Relaxed structures: In3AlAs4

One point defect at a time was put into In3AlAs4: As vacancy (site 6 of 8); As interstitial. The perfect cell has 48 atoms. Its lattice was held, and the atoms relaxed.

A neutral As vacancy (site 6 of 8) in In3AlAs4 (R3m), 48-atom cell, spin-polarized, relaxed in r2SCAN:
47
Lattice="6.3636 -3.674 0 0 7.348 0 -2.1212 1.2247 27.7336" pbc="T T T"
In 0.005 2.453 0.896
In 4.238 2.452 0.896
In 2.12 6.117 0.896
As 0 2.452 3.573
As 4.24 2.45 3.573
As 2.119 6.122 3.573
Al 4.241 -2.448 4.305
Al 2.119 1.225 4.305
Al -0.002 4.9 4.314
As 4.24 -2.448 6.772
As 2.119 1.226 6.772
As -0.004 4.901 6.788
In -0.002 0.008 7.728
In 4.234 -0.003 7.728
In 2.123 3.673 7.726
As -0.002 0.03 10.383
As 4.216 -0.013 10.383
As 2.138 3.664 10.382
In 4.273 2.432 11.324
In -0.004 2.492 11.336
In 2.082 6.106 11.336
As 4.272 2.432 13.98
As -0.013 2.512 13.995
As 2.06 6.104 13.995
In 2.11 1.234 14.858
In 4.228 4.903 14.858
In -0.024 4.912 15.148
As 2.15 1.231 17.471
As 4.252 4.871 17.471
In 4.535 0.123 18.148
In 0.04 7.033 18.148
In 1.873 3.817 18.186
As 4.277 0.014 20.861
As 2.091 3.691 20.884
As 0.005 7.311 20.861
Al 2.123 -1.221 21.603
Al -0.002 2.446 21.603
Al 4.251 2.444 21.597
As 2.136 -1.217 24.075
As 0.001 2.433 24.075
As 4.231 2.456 24.071
In 2.123 1.225 25.036
In 0.001 4.898 24.997
In 4.243 4.897 25.036
As 4.242 -2.449 27.688
As 2.121 1.225 27.688
As 0 4.898 27.661

A neutral As vacancy (site 6 of 8) in In3AlAs4 (R3m), 48-atom cell, spin-polarized, relaxed in PBEsol (doubtful: it relaxed to a cell whose proportions differ from the given one's by over 8%):
47
Lattice="6.3484 -3.6653 0 0 7.3305 0 -2.1161 1.2218 27.6256" pbc="T T T"
In 0.006 2.449 0.888
In 4.227 2.446 0.888
In 2.115 6.101 0.888
As 0 2.446 3.557
As 4.231 2.444 3.557
As 2.114 6.107 3.557
Al 4.232 -2.443 4.287
Al 2.115 1.222 4.287
Al -0.001 4.888 4.298
As 4.231 -2.443 6.756
As 2.115 1.222 6.756
As -0.004 4.889 6.775
In 0 0.009 7.712
In 4.224 -0.004 7.712
In 2.119 3.663 7.709
As -0.001 0.036 10.359
As 4.201 -0.017 10.359
As 2.139 3.652 10.357
In 4.271 2.421 11.298
In -0.003 2.494 11.311
In 2.07 6.086 11.311
As 4.278 2.417 13.947
As -0.013 2.522 13.962
As 2.041 6.08 13.962
In 2.106 1.231 14.8
In 4.219 4.891 14.8
In -0.023 4.9 15.17
As 2.145 1.228 17.409
As 4.242 4.859 17.409
In 4.545 0.135 18.051
In 1.845 3.822 18.085
In 0.039 6.992 18.051
As 4.266 0.016 20.756
As 2.083 3.685 20.779
As 0.003 7.293 20.756
Al 2.119 -1.216 21.495
Al -0.004 2.439 21.495
Al 4.237 2.441 21.488
As 2.132 -1.212 23.97
As 0 2.425 23.97
As 4.217 2.452 23.966
In 4.232 -2.444 24.931
In 2.117 1.222 24.931
In 0 4.887 24.882
As 0.001 4.887 27.542
As 4.232 -2.443 27.575
As 2.115 1.222 27.575

A neutral As vacancy (site 6 of 8) in In3AlAs4 (R3m), 48-atom cell, spin-polarized, relaxed in HSE06:
47
Lattice="6.3662 -3.6755 0 0 7.3511 0 -2.1221 1.2252 27.7309" pbc="T T T"
In 0.008 2.452 0.893
In 4.244 2.451 0.894
In 2.125 6.118 0.893
As 0 2.453 3.57
As 4.242 2.451 3.57
As 2.12 6.125 3.57
Al 4.242 -2.449 4.306
Al 2.12 1.226 4.306
Al -0.002 4.902 4.313
As 4.239 -2.448 6.778
As 2.118 1.228 6.778
As -0.007 4.905 6.791
In -0.004 0.009 7.726
In 4.234 -0.001 7.726
In 2.119 3.677 7.724
As -0.008 0.031 10.383
As 4.213 -0.009 10.383
As 2.127 3.673 10.381
In 4.262 2.44 11.315
In -0.011 2.493 11.335
In 2.079 6.114 11.335
As 4.25 2.447 13.969
As -0.022 2.506 13.997
As 2.063 6.117 13.997
In 2.104 1.24 14.876
In 4.222 4.909 14.876
In -0.041 4.925 15.087
As 2.159 1.239 17.481
As 4.25 4.862 17.481
In 4.538 0.115 18.143
In 0.047 7.039 18.143
In 1.854 3.83 18.189
As 4.289 0.01 20.854
As 2.101 3.687 20.884
As 0.014 7.307 20.854
Al 2.134 -1.228 21.602
Al 0.008 2.441 21.602
Al 4.261 2.441 21.595
As 2.145 -1.222 24.079
As 0.009 2.429 24.079
As 4.243 2.451 24.074
In 2.132 1.221 25.031
In 0.01 4.895 24.993
In 4.253 4.894 25.031
As -2.118 1.223 27.686
As 2.126 1.223 27.686
As 0.005 4.898 27.661

A neutral As vacancy (site 6 of 8) in In3AlAs4 (R3m), 48-atom cell, spin-polarized, relaxed in HISS (doubtful):
47
Lattice="6.3234 -3.6508 0 0 7.3016 0 -2.1078 1.2169 27.5595" pbc="T T T"
In 0.009 2.434 0.888
In 4.218 2.433 0.89
In 2.112 6.076 0.888
As -0.001 2.437 3.543
As 4.213 2.435 3.544
As 2.105 6.084 3.543
Al 4.213 -2.432 4.28
Al 2.105 1.218 4.28
Al -0.004 4.87 4.289
As 4.208 -2.43 6.741
As 2.101 1.222 6.741
As -0.01 4.874 6.755
In -0.007 0.012 7.683
In 4.202 0 7.683
In 2.101 3.655 7.68
As -0.015 0.037 10.321
As 4.176 -0.005 10.321
As 2.107 3.651 10.317
In 4.227 2.427 11.241
In -0.018 2.484 11.263
In 2.056 6.076 11.263
As 4.223 2.429 13.877
As -0.029 2.509 13.908
As 2.029 6.073 13.908
In 2.082 1.236 14.746
In 4.186 4.881 14.746
In -0.054 4.899 15.037
As 2.133 1.214 17.34
As 4.231 4.847 17.34
In 4.479 0.116 18.033
In 0.031 7.016 18.033
In 1.916 3.762 18.103
As 4.27 0.008 20.718
As 0.02 7.25 20.718
As 2.101 3.655 20.765
Al 2.13 -1.221 21.47
Al 0.015 2.417 21.47
Al 4.242 2.419 21.475
As 2.134 -1.216 23.934
As 0.012 2.411 23.934
As 4.221 2.431 23.937
In 0.016 4.859 24.85
In 4.228 -2.442 24.883
In 2.121 1.21 24.883
As -2.102 1.214 27.516
As 2.113 1.214 27.516
As 0.007 4.864 27.494

A neutral As interstitial in In3AlAs4 (R3m), 48-atom cell, spin-polarized, relaxed in r2SCAN:
49
Lattice="6.3636 -3.674 0 0 7.348 0 -2.1212 1.2247 27.7336" pbc="T T T"
As 4.277 0.076 0.039
As 2.163 3.736 0.038
In 2.144 -1.154 0.93
In 0.033 2.503 0.93
In 4.293 2.526 0.939
As 2.123 -1.178 3.575
As 0.004 2.492 3.576
As 4.251 2.499 3.582
Al 4.243 -2.404 4.28
Al 2.123 1.267 4.274
Al 0.001 4.942 4.277
As 4.223 -2.417 6.722
As 2.104 1.253 6.716
As -0.02 4.93 6.718
In -0.021 0.03 7.635
In 4.222 0.03 7.639
In 2.097 3.7 7.628
As 2.057 3.674 10.249
As 4.188 0.01 10.264
As -0.051 7.354 10.26
In -0.063 2.451 11.183
In 4.18 2.464 11.166
In 2.068 6.118 11.164
As -0.096 2.431 13.811
As 4.123 2.45 13.791
As 2.029 6.072 13.788
In 2.022 1.167 14.686
In -0.129 4.895 14.694
In 4.153 4.884 14.757
As 2.033 1.157 17.31
As -0.129 4.906 17.319
As 4.184 4.9 17.403
In 2.021 3.645 18.14
In 4.155 0.003 18.36
In -0.07 7.326 18.359
As 2.377 2.497 20.684
As 1.179 4.568 20.688
As 4.263 -0.077 21.022
As -0.098 0.137 21.021
Al -0.029 2.486 21.719
Al 2.061 -0.851 21.823
Al 4.492 2.29 21.816
As 2.18 -1.118 24.235
As 4.321 2.522 24.229
As 0.112 2.563 24.163
In 4.349 -2.339 25.063
In 2.192 1.32 25.157
In 0.073 4.987 25.156
As -2.082 1.294 27.702

A neutral As interstitial in In3AlAs4 (R3m), 48-atom cell, spin-polarized, relaxed in PBEsol (doubtful: it relaxed to a cell whose proportions differ from the given one's by over 8%):
49
Lattice="6.3484 -3.6653 0 0 7.3305 0 -2.1161 1.2218 27.6256" pbc="T T T"
As 4.266 0.074 0.043
As 2.156 3.727 0.042
In 2.137 -1.151 0.927
In 0.032 2.495 0.928
In 4.282 2.52 0.936
As 2.12 -1.174 3.563
As 0.006 2.488 3.564
As 4.244 2.495 3.57
Al 4.236 -2.396 4.256
Al 2.121 1.267 4.25
Al 0.004 4.932 4.253
As 4.213 -2.412 6.699
As 2.1 1.249 6.692
As -0.02 4.917 6.694
In -0.02 0.029 7.603
In 4.212 0.029 7.609
In 2.092 3.691 7.596
As 4.18 0.01 10.225
As 2.053 3.664 10.209
As -0.049 7.336 10.22
In -0.061 2.444 11.138
In 4.172 2.458 11.123
In 2.065 6.103 11.12
As 4.109 2.443 13.738
As 2.022 6.052 13.735
As -0.094 2.425 13.756
In 2.016 1.16 14.634
In -0.132 4.882 14.643
In 4.145 4.872 14.699
As 2.044 1.166 17.249
As -0.109 4.902 17.26
As 4.197 4.901 17.332
In 2.045 3.652 18.082
In 4.161 0.014 18.29
In -0.052 7.317 18.291
As 2.343 2.442 20.578
As 1.116 4.561 20.578
As 4.246 -0.082 20.937
As -0.107 0.139 20.937
Al -0.027 2.485 21.649
Al 2.045 -0.853 21.729
Al 4.472 2.279 21.723
As 2.172 -1.122 24.141
As 4.304 2.517 24.136
As 0.113 2.559 24.085
In 4.338 -2.334 24.966
In 2.188 1.309 25.062
In 0.066 4.98 25.061
As -2.078 1.29 27.595
